Relaxed structures: La2Pd4AuSb3

In La2Pd4AuSb3, one Pd atom in 12 (site 2 of 3) was replaced by Li, Cu or Pt. All runs used one cell of 30 atoms, in which the atoms and the lattice relaxed.

La2Pd4AuSb3 (C222), relaxed in PBEsol:
{"group": "C222", "cell": {"a": 6.403, "b": 6.447, "c": 10.513}, "sites": [["Au", "2c", 0, 0.5, 0.5], ["La", "4k", 0.25, 0.25, 0.2477], ["Pd", "2a", 0, 0, 0], ["Pd", "2b", 0, 0.5, 0], ["Pd", "4k", 0.25, 0.25, 0.6279], ["Sb", "2d", 0, 0, 0.5], ["Sb", "4k", 0.25, 0.25, 0.8698]]}

Li substituting for Pd (site 2 of 3) in La2Pd4AuSb3 (C222), 1 in 12, relaxed in PBEsol:
{"group": "C222", "cell": {"a": 6.307, "b": 19.27, "c": 10.691}, "sites": [["Au", "2d", 0, 0, 0.5], ["Au", "4h", 0, 0.3202, 0.5], ["La", "4k", 0.25, 0.25, 0.2333], ["La", "8l", 0.2499, 0.0867, 0.7404], ["Li", "2a", 0, 0, 0], ["Pd", "2b", 0, 0.5, 0], ["Pd", "4g", 0, 0.1546, 0], ["Pd", "4g", 0, 0.3434, 0], ["Pd", "4k", 0.25, 0.25, 0.6589], ["Pd", "8l", 0.2438, 0.4115, 0.3834], ["Sb", "2c", 0, 0.5, 0.5], ["Sb", "4h", 0, 0.1751, 0.5], ["Sb", "4k", 0.25, 0.25, 0.8943], ["Sb", "8l", 0.2499, 0.4212, 0.1441]]}

Cu substituting for Pd (site 2 of 3) in La2Pd4AuSb3 (C222), 1 in 12, relaxed in PBEsol:
{"group": "C222", "cell": {"a": 6.339, "b": 19.26, "c": 10.598}, "sites": [["Au", "2d", 0, 0, 0.5], ["Au", "4h", 0, 0.3236, 0.5], ["Cu", "2a", 0, 0, 0], ["La", "4k", 0.25, 0.25, 0.2357], ["La", "8l", 0.2489, 0.4143, 0.7453], ["Pd", "2b", 0, 0.5, 0], ["Pd", "4g", 0, 0.1576, 0], ["Pd", "4g", 0, 0.3424, 0], ["Pd", "4k", 0.25, 0.25, 0.6518], ["Pd", "8l", 0.2464, 0.4128, 0.3799], ["Sb", "2c", 0, 0.5, 0.5], ["Sb", "4h", 0, 0.1736, 0.5], ["Sb", "4k", 0.25, 0.25, 0.8893], ["Sb", "8l", 0.2457, 0.0782, 0.1389]]}

Pt substituting for Pd (site 2 of 3) in La2Pd4AuSb3 (C222), 1 in 12, relaxed in PBEsol:
{"group": "C222", "cell": {"a": 6.401, "b": 19.383, "c": 10.498}, "sites": [["Au", "2d", 0, 0, 0.5], ["Au", "4h", 0, 0.337, 0.5], ["La", "4k", 0.25, 0.25, 0.2524], ["La", "8l", 0.2495, 0.0822, 0.7554], ["Pd", "2b", 0, 0.5, 0], ["Pd", "4g", 0, 0.1714, 0], ["Pd", "4g", 0, 0.3304, 0], ["Pd", "4k", 0.25, 0.25, 0.6187], ["Pd", "8l", 0.2489, 0.0818, 0.3677], ["Pt", "2a", 0, 0, 0], ["Sb", "2c", 0, 0.5, 0.5], ["Sb", "4h", 0, 0.1637, 0.5], ["Sb", "4k", 0.25, 0.25, 0.8618], ["Sb", "8l", 0.2494, 0.0852, 0.1261]]}
